Relaxed structures: Sc2HfIn3

One point defect at a time was put into Sc2HfIn3: Sc vacancy; In vacancy (next to 4 In and 8 Sc); Hf-on-In antisite (next to 4 Hf, 4 In and 4 Sc). The perfect cell has 24 atoms. Its lattice was held, and the atoms relaxed.

Sc2HfIn3 (P4/mmm), relaxed in PBEsol:
{"group": "P4/mmm", "cell": {"a": 3.147, "c": 12.858}, "sites": [["Hf", "1a", 0, 0, 0], ["In", "1d", 0.5, 0.5, 0.5], ["In", "2h", 0.5, 0.5, 0.1664], ["Sc", "2g", 0, 0, 0.3325]]}

A neutral Sc vacancy in Sc2HfIn3 (P4/mmm), 24-atom cell, relaxed in r2SCAN:
{"group": "I4mm", "cell": {"a": 6.353, "c": 25.991}, "sites": [["Hf", "2a", 0, 0, 0.4996], ["Hf", "2a", 0, 0, 0.9999], ["Hf", "4b", 0, 0.5, 0.0014], ["In", "8c", 0.2468, 0.2468, 0.2488], ["In", "8c", 0.2476, 0.2476, 0.0843], ["In", "8c", 0.25, 0.25, 0.917], ["Sc", "2a", 0, 0, 0.3335], ["Sc", "2a", 0, 0, 0.6671], ["Sc", "2a", 0, 0, 0.8345], ["Sc", "4b", 0, 0.5, 0.1663], ["Sc", "4b", 0, 0.5, 0.3315]]}

A neutral Sc vacancy in Sc2HfIn3 (P4/mmm), 24-atom cell, relaxed in PBEsol:
{"group": "I4mm", "cell": {"a": 6.295, "c": 25.716}, "sites": [["Hf", "2a", 0, 0, 0.5], ["Hf", "2a", 0, 0, 0.9997], ["Hf", "4b", 0, 0.5, 0.0014], ["In", "8c", 0.2464, 0.2464, 0.2485], ["In", "8c", 0.2467, 0.2467, 0.0847], ["In", "8c", 0.2499, 0.2499, 0.4169], ["Sc", "2a", 0, 0, 0.3334], ["Sc", "2a", 0, 0, 0.6671], ["Sc", "2a", 0, 0, 0.8341], ["Sc", "4b", 0, 0.5, 0.1664], ["Sc", "4b", 0, 0.5, 0.3317]]}

A neutral In vacancy (next to 4 In and 8 Sc) in Sc2HfIn3 (P4/mmm), 24-atom cell, relaxed in r2SCAN:
{"group": "I4/mmm", "cell": {"a": 6.353, "c": 25.991}, "sites": [["Hf", "8f", 0.25, 0.25, 0.25], ["In", "2a", 0, 0, 0], ["In", "4c", 0, 0.5, 0], ["In", "4e", 0, 0, 0.166], ["In", "4e", 0, 0, 0.336], ["In", "8g", 0, 0.5, 0.166], ["Sc", "16m", 0.249, 0.249, 0.0806]]}

A neutral In vacancy (next to 4 In and 8 Sc) in Sc2HfIn3 (P4/mmm), 24-atom cell, relaxed in PBEsol:
{"group": "I4/mmm", "cell": {"a": 6.295, "c": 25.716}, "sites": [["Hf", "8f", 0.25, 0.25, 0.25], ["In", "2a", 0, 0, 0], ["In", "4c", 0, 0.5, 0], ["In", "4e", 0, 0, 0.166], ["In", "4e", 0, 0, 0.3359], ["In", "8g", 0, 0.5, 0.166], ["Sc", "16m", 0.2489, 0.2489, 0.0811]]}

A neutral Hf-on-In antisite (next to 4 Hf, 4 In and 4 Sc) in Sc2HfIn3 (P4/mmm), 24-atom cell, relaxed in r2SCAN:
{"group": "I4mm", "cell": {"a": 6.353, "c": 25.991}, "sites": [["Hf", "2a", 0, 0, 0.3291], ["Hf", "8c", 0.248, 0.248, 0.2505], ["In", "2a", 0, 0, 0.0002], ["In", "2a", 0, 0, 0.1658], ["In", "2a", 0, 0, 0.5014], ["In", "2a", 0, 0, 0.6674], ["In", "2a", 0, 0, 0.8325], ["In", "4b", 0, 0.5, 0.0003], ["In", "4b", 0, 0.5, 0.1669], ["In", "4b", 0, 0.5, 0.3335], ["Sc", "8c", 0.2483, 0.2483, 0.4161], ["Sc", "8c", 0.2495, 0.2495, 0.5839]]}

A neutral Hf-on-In antisite (next to 4 Hf, 4 In and 4 Sc) in Sc2HfIn3 (P4/mmm), 24-atom cell, relaxed in PBEsol:
{"group": "I4mm", "cell": {"a": 6.295, "c": 25.716}, "sites": [["Hf", "2a", 0, 0, 0.3301], ["Hf", "8c", 0.2477, 0.2477, 0.2506], ["In", "2a", 0, 0, 0.0001], ["In", "2a", 0, 0, 0.1658], ["In", "2a", 0, 0, 0.5007], ["In", "2a", 0, 0, 0.6675], ["In", "2a", 0, 0, 0.8327], ["In", "4b", 0, 0.5, 0.0003], ["In", "4b", 0, 0.5, 0.1667], ["In", "4b", 0, 0.5, 0.3337], ["Sc", "8c", 0.2491, 0.2491, 0.4161], ["Sc", "8c", 0.2496, 0.2496, 0.5837]]}
